Relaxed structures: HfSnS4

In HfSnS4, every Hf atom was replaced by Zr or Mo. Each began in the structure of HfSnS4, and the atoms and the lattice relaxed within its symmetry.

ZrSnS4 (P-4m2), unstable to distortion according to a learned potential, relaxed in PBEsol (VASP):
{"group": "P-4m2", "cell": {"a": 4.35, "c": 6.669}, "sites": [["S", "2g", 0, 0.5, 0.1778], ["S", "2g", 0, 0.5, 0.698], ["Sn", "1c", 0.5, 0.5, 0.5], ["Zr", "1a", 0, 0, 0]]}

MoSnS4 (P-4m2), held on the lattice of HfSnS4, relaxed in PBEsol (VASP):
{"group": "P-4m2", "cell": {"a": 4.323, "c": 6.683}, "sites": [["Mo", "1a", 0, 0, 0], ["S", "2g", 0, 0.5, 0.1627], ["S", "2g", 0, 0.5, 0.7474], ["Sn", "1c", 0.5, 0.5, 0.5]]}
